Relaxed structures: RbKTeF6

One point defect at a time was put into RbKTeF6: Cu interstitial; Xe interstitial. The perfect cell has 27 atoms. Its lattice was held, and the atoms relaxed.

RbKTeF6 (P3), relaxed in r2SCAN (VASP):
{"group": "P3", "cell": {"a": 6.436, "c": 4.177}, "sites": [["F", "3d", 0.0298, 0.5965, 0.1331], ["F", "3d", 0.4056, 0.1454, 0.5645], ["K", "1b", "1/3", "2/3", 0.6309], ["Rb", "1a", 0, 0, 0.0076], ["Te", "1c", "2/3", "1/3", 0.2562]]}

RbKTeF6 (P3), relaxed in PBEsol (VASP):
{"group": "P3", "cell": {"a": 6.431, "c": 4.222}, "sites": [["F", "3d", 0.0268, 0.4305, 0.8697], ["F", "3d", 0.4024, 0.2607, 0.432], ["K", "1b", "1/3", "2/3", 0.3733], ["Rb", "1a", 0, 0, 0.9953], ["Te", "1c", "2/3", "1/3", 0.7386]]}

RbKTeF6 (P3), relaxed in PBEsol+U (SIESTA):
{"group": "P3", "cell": {"a": 6.439, "c": 4.166}, "sites": [["F", "3d", 0.0314, 0.439, 0.8823], ["F", "3d", 0.392, 0.2521, 0.4275], ["K", "1b", "1/3", "2/3", 0.382], ["Rb", "1a", 0, 0, 0.9539], ["Te", "1c", "2/3", "1/3", 0.7471]]}

A neutral Cu interstitial in RbKTeF6 (P3), 27-atom cell, spin-polarized, relaxed in r2SCAN (VASP):
28
Lattice="6.4361 0 4.1774 -3.2181 5.5738 4.1774 -3.2181 -5.5738 4.1774" pbc="T T T"
F 0.476 -1.491 2.126
F -1.522 -2.608 3.63
F 2.875 -0.288 3.84
F -1.555 3.054 3.763
Rb 0.109 0.379 4.164
Cu -3.628 0.761 5.523
F -1.955 -0.087 5.627
K -3.094 -2.312 5.747
K 0.119 4.055 5.677
K 3.235 -1.832 5.96
F -1.252 -4.364 6.111
F 1.846 1.416 6.072
F 0.351 -2.322 6.221
F 4.535 0.954 6.244
F -0.878 2.066 6.76
Te 3.225 2.049 7.3
Te -2.856 2.32 7.337
Te 0.101 -3.84 7.447
F 1.964 3.516 7.792
F 2.056 -3.222 7.942
F -1.711 -2.639 7.928
Rb -0.304 -0.225 8.031
F -3.26 0.298 8.001
F 2.435 -0.382 8.13
Rb -6.04 0.161 8.135
F 1.017 1.293 9.82
F 0.321 -2.272 10.052
F -1.962 0.779 10.379

A neutral Cu interstitial in RbKTeF6 (P3), 27-atom cell, spin-polarized, relaxed in PBEsol (VASP):
28
Lattice="6.4309 0 4.2224 -3.2154 5.5693 4.2224 -3.2154 -5.5693 4.2224" pbc="T T T"
F 0.457 -1.504 2.185
F -1.616 -2.63 3.637
F -1.533 2.974 3.802
F 2.845 -0.25 3.885
Rb 0.095 0.411 4.119
Cu -3.556 0.814 5.584
F -1.873 -0.01 5.72
K -3.082 -2.246 5.8
K 0.104 4.007 5.759
K 3.229 -1.894 5.945
F 1.768 1.41 6.116
F -1.278 -4.341 6.154
F 0.389 -2.306 6.255
F 4.499 0.894 6.283
F -0.882 2.153 7.131
Te 3.192 1.995 7.355
Te 0.094 -3.828 7.51
Te -2.914 2.315 7.477
F 1.933 3.493 7.891
F -1.688 -2.61 7.996
F 2.044 -3.223 8.057
F 2.555 -0.278 8.126
Rb -0.231 -0.235 8.094
F -3.259 0.293 8.101
Rb -6.052 0.12 8.199
F 1.055 1.223 9.944
F 0.309 -2.282 10.147
F -1.953 0.756 10.49

A neutral Cu interstitial in RbKTeF6 (P3), 27-atom cell, spin-polarized, relaxed in PBEsol+U (SIESTA):
28
Lattice="6.4392 0 4.166 -3.2196 5.5765 4.166 -3.2196 -5.5765 4.166" pbc="T T T"
F 0.597 -1.487 2.202
F -1.642 -2.4 3.532
F 2.85 -0.224 3.817
F -1.477 2.887 3.75
Rb 0.088 0.438 3.982
F -1.831 0.088 5.646
Cu -3.579 0.752 5.614
K -3.042 -2.211 5.733
K 3.19 -2.015 5.737
K 0.08 3.987 5.718
F -1.3 -4.275 5.985
F 1.702 1.359 5.981
F 4.498 0.789 6.088
F 0.437 -2.175 6.176
Te 3.195 1.912 7.227
F -0.855 2.249 7.319
Te 0.117 -3.793 7.406
Te -2.956 2.353 7.485
F 1.892 3.427 7.829
F -1.683 -2.6 7.917
F -3.364 0.176 7.925
F 2.114 -3.245 7.959
Rb -0.262 -0.213 7.999
F 2.558 -0.246 8.026
Rb -6.126 0.024 8.117
F 0.316 -2.293 9.944
F 1.052 1.169 9.896
F -1.926 0.779 10.249

A neutral Xe interstitial in RbKTeF6 (P3), 27-atom cell, relaxed in r2SCAN (VASP):
28
Lattice="6.4361 0 4.1774 -3.2181 5.5738 4.1774 -3.2181 -5.5738 4.1774" pbc="T T T"
Rb -0.054 -0.145 1.37
F 2.327 0.077 3.281
F -1.263 1.33 3.357
F 0.459 -1.822 3.587
Xe -2.822 -1.854 3.797
K 3.02 -1.933 4.724
Rb -0.131 0.012 5.513
K 0.139 4.118 5.622
F 0.645 -4.554 5.706
F 1.658 2.067 5.719
F -2.106 2.691 5.67
F -2.793 0.33 5.909
F 3.447 0.422 5.852
F -1.461 -3.42 5.995
F 1.016 -2.251 6.356
K -3.402 -2.057 6.89
Te -3.08 1.825 7.135
Te 3.018 1.846 7.118
Te -0.003 -3.629 7.31
F 2.025 3.751 7.52
F -1.154 1.549 7.644
F 1.561 0.553 7.675
F 1.804 -4.414 7.817
F -1.147 -1.571 7.895
F -4.49 -0.063 7.9
Rb 0.095 0.041 9.863
F 0.785 -2.608 9.969
F 1.909 2.279 9.968

A neutral Xe interstitial in RbKTeF6 (P3), 27-atom cell, relaxed in PBEsol (VASP):
28
Lattice="6.4309 0 4.2224 -3.2154 5.5693 4.2224 -3.2154 -5.5693 4.2224" pbc="T T T"
Rb -0.042 -0.108 1.384
F 2.34 0.054 3.319
F -1.259 1.365 3.414
F 0.402 -1.795 3.638
Xe -2.816 -1.863 3.856
K 3.003 -1.94 4.796
Rb -0.142 0.02 5.575
F 0.644 -4.537 5.745
F -2.147 2.736 5.721
K 0.153 4.101 5.707
F 1.674 2.029 5.753
F 3.492 0.383 5.921
F -2.789 0.335 5.956
F -1.49 -3.425 6.084
F 1.018 -2.219 6.445
K -3.397 -2.018 6.959
Te -3.109 1.832 7.207
Te 3.034 1.826 7.186
Te 0 -3.624 7.393
F 2.032 3.712 7.602
F -1.158 1.555 7.709
F 1.571 0.535 7.762
F 1.832 -4.414 7.879
F -1.131 -1.651 8.002
F -4.454 0.014 7.963
Rb 0.086 0.027 9.942
F 0.805 -2.606 10.067
F 1.846 2.25 10.089
